Relaxed structures: SnPtSe4

In SnPtSe4, one Sn atom in 4 was replaced by Al, Zr or In. All runs used one cell of 24 atoms, in which the atoms and the lattice relaxed.

SnPtSe4 (P-3m1), relaxed in optB88-vdW (VASP):
{"group": "P-3m1", "cell": {"a": 3.843, "c": 11.235}, "sites": [["Pt", "1b", 0, 0, 0.5], ["Se", "2d", "1/3", "2/3", 0.1445], ["Se", "2d", "1/3", "2/3", 0.6141], ["Sn", "1a", 0, 0, 0]]}

Al substituting for Sn in SnPtSe4 (P-3m1), 1 in 4, relaxed in PBE+D3(BJ) (GPAW):
{"group": "P-3m1", "cell": {"a": 7.582, "c": 10.5}, "sites": [["Al", "1a", 0, 0, 0], ["Pt", "1b", 0, 0, 0.5], ["Pt", "3f", 0, 0.5, 0.5], ["Se", "2d", "1/3", "2/3", 0.3792], ["Se", "2d", "1/3", "2/3", 0.8469], ["Se", "6i", 0.1593, 0.3186, 0.1455], ["Se", "6i", 0.1665, 0.333, 0.6206], ["Sn", "3e", 0, 0.5, 0]]}

Al substituting for Sn in SnPtSe4 (P-3m1), 1 in 4, relaxed in optB88-vdW (CP2K):
{"group": "P-3m1", "cell": {"a": 7.697, "c": 11.064}, "sites": [["Al", "1a", 0, 0, 0], ["Pt", "1b", 0, 0, 0.5], ["Pt", "3f", 0, 0.5, 0.5], ["Se", "2d", "1/3", "2/3", 0.3828], ["Se", "2d", "1/3", "2/3", 0.8523], ["Se", "6i", 0.1589, 0.3177, 0.1401], ["Se", "6i", 0.1665, 0.3331, 0.6167], ["Sn", "3e", 0, 0.5, 0]]}

Zr substituting for Sn in SnPtSe4 (P-3m1), 1 in 4, relaxed in PBE+D3(BJ) (GPAW):
{"group": "P-3m1", "cell": {"a": 7.609, "c": 10.738}, "sites": [["Pt", "1b", 0, 0, 0.5], ["Pt", "3f", 0, 0.5, 0.5], ["Se", "2d", "1/3", "2/3", 0.3829], ["Se", "2d", "1/3", "2/3", 0.8501], ["Se", "6i", 0.1635, 0.3271, 0.1494], ["Se", "6i", 0.1668, 0.3336, 0.6176], ["Sn", "3e", 0, 0.5, 0], ["Zr", "1a", 0, 0, 0]]}

Zr substituting for Sn in SnPtSe4 (P-3m1), 1 in 4, relaxed in optB88-vdW (CP2K):
{"group": "P-3m1", "cell": {"a": 7.719, "c": 11.391}, "sites": [["Pt", "1b", 0, 0, 0.5], ["Pt", "3f", 0, 0.5, 0.5], ["Se", "2d", "1/3", "2/3", 0.3869], ["Se", "2d", "1/3", "2/3", 0.8564], ["Se", "6i", 0.1629, 0.3258, 0.1433], ["Se", "6i", 0.1667, 0.3335, 0.6132], ["Sn", "3e", 0, 0.5, 0], ["Zr", "1a", 0, 0, 0]]}

In substituting for Sn in SnPtSe4 (P-3m1), 1 in 4, relaxed in PBE+D3(BJ) (GPAW):
{"group": "P-3m1", "cell": {"a": 7.646, "c": 10.479}, "sites": [["In", "1a", 0, 0, 0], ["Pt", "1b", 0, 0, 0.5], ["Pt", "3f", 0, 0.5, 0.5], ["Se", "2d", "1/3", "2/3", 0.3807], ["Se", "2d", "1/3", "2/3", 0.8469], ["Se", "6i", 0.1666, 0.3332, 0.6193], ["Se", "6i", 0.1679, 0.3359, 0.1517], ["Sn", "3e", 0, 0.5, 0]]}

In substituting for Sn in SnPtSe4 (P-3m1), 1 in 4, relaxed in optB88-vdW (VASP):
{"group": "P-3m1", "cell": {"a": 7.723, "c": 10.888}, "sites": [["In", "1a", 0, 0, 0], ["Pt", "1b", 0, 0, 0.5], ["Pt", "3f", 0, 0.5, 0.5], ["Se", "2d", "1/3", "2/3", 0.3834], ["Se", "2d", "1/3", "2/3", 0.8509], ["Se", "6i", 0.1666, 0.3333, 0.6166], ["Se", "6i", 0.1681, 0.3362, 0.1476], ["Sn", "3e", 0, 0.5, 0]]}
